Relaxed structures from a DFT study of Hf on Ge's site in GeSi (F-43m)

They can include metastable forms and reference structures, such as a clean host or a free molecule. Learned potentials proposed many of the starting structures, and made any amorphous part.

A periodic cell (Ge26HfSi27, charge -3, net moment 1 μB), relaxed in DD-RSH-CAM:
54
Lattice="-8.3202 0 8.3202 0 8.3202 8.3202 -8.3202 8.3202 0" pbc="T T T"
Hf -7.053 7.073 1.266
Si -4.193 4.215 4.13
Si -6.989 6.984 4.146
Si -9.749 9.742 4.112
Ge -2.802 2.798 5.52
Ge -5.566 5.617 5.511
Ge -8.365 8.342 5.511
Si -6.923 4.192 6.883
Si -9.725 6.952 6.914
Si -4.138 6.965 6.907
Si -12.522 9.742 6.9
Si -6.954 9.716 6.913
Si -9.736 12.523 6.906
Ge -5.629 2.744 8.306
Ge -8.342 5.531 8.299
Ge -2.774 5.574 8.348
Ge -11.123 8.342 8.281
Ge -5.548 8.328 8.31
Ge -2.65 10.968 8.317
Ge -8.36 11.107 8.284
Si -15.722 9.684 9.235
Si -9.658 15.553 9.393
Si -6.988 12.52 9.645
Si -9.762 4.198 9.717
Si -6.955 6.938 9.688
Si -12.493 6.994 9.661
Si -9.727 9.718 9.693
Si -4.183 9.756 9.71
Si -12.51 12.463 9.675
Ge -8.343 2.744 11.005
Ge -2.78 8.299 11.036
Ge -5.559 5.534 11.076
Ge -11.131 5.622 11.08
Ge -8.328 8.33 11.098
Ge -13.882 8.559 11.081
Ge -11.119 11.088 11.101
Ge -5.597 11.158 11.052
Ge -8.537 13.848 11.129
Si -15.284 12.462 12.439
Si -9.732 6.969 12.511
Si -6.931 9.752 12.474
Si -12.492 15.266 12.456
Si -12.391 9.667 12.575
Si -9.708 12.376 12.583
Ge -13.868 11.087 13.84
Ge -11.1 13.863 13.848
Ge -5.582 8.293 13.861
Ge -16.612 13.886 13.863
Ge -8.331 10.96 14.006
Ge -10.915 8.412 14.055
Si -12.373 12.377 15.236
Si -15.515 15.506 15.301
Si -9.242 9.376 15.751
Ge -13.805 13.835 16.449

A periodic cell (Ge26HfSi27, charge +1, net moment 1 μB), relaxed in DD-RSH-CAM:
54
Lattice="-8.3202 0 8.3202 0 8.3202 8.3202 -8.3202 8.3202 0" pbc="T T T"
Ge -5.538 2.762 2.783
Ge -11.059 8.321 2.807
Si -4.175 4.197 4.144
Si -6.991 6.967 4.084
Si -9.687 9.757 4.167
Ge -2.79 2.812 5.529
Ge -5.543 5.634 5.481
Ge -8.323 8.337 5.537
Ge -11.049 5.511 5.595
Ge -13.835 8.322 5.582
Ge -5.505 11.07 5.57
Ge -8.244 2.711 5.749
Si -6.88 4.275 6.923
Si -9.696 6.961 6.945
Si -4.157 6.973 6.89
Si -6.93 9.705 6.932
Si -9.705 12.488 6.937
Si -12.472 9.756 6.952
Hf -1.271 7.184 7.051
Si -8.97 1.299 7.671
Ge -5.557 2.835 8.308
Ge -8.299 5.601 8.342
Ge -11.104 8.336 8.318
Ge -5.51 8.357 8.335
Ge -8.314 11.091 8.329
Ge -5.518 13.78 8.276
Ge -10.892 2.705 8.398
Ge -11.187 13.818 8.423
Si -15.528 9.825 9.432
Si -12.56 6.97 9.651
Si -6.917 6.981 9.725
Si -9.71 9.704 9.713
Si -4.099 9.71 9.73
Si -6.925 12.462 9.717
Si -9.634 15.286 9.728
Si -9.721 4.275 9.759
Si -12.526 12.428 9.803
Ge -14.12 8.37 10.844
Ge -8.333 2.838 11.081
Ge -11.161 5.635 11.094
Ge -5.524 5.611 11.117
Ge -8.307 8.356 11.133
Ge -11.073 11.068 11.14
Ge -8.367 13.78 11.125
Si -12.656 9.685 12.309
Si -15.16 12.428 12.434
Si -9.754 6.972 12.483
Si -6.912 9.712 12.543
Si -12.423 15.236 12.538
Si -9.671 12.365 12.609
Ge -11.134 8.632 13.827
Ge -16.54 13.817 13.773
Si -12.352 12.364 15.291
Si -15.233 15.283 15.322
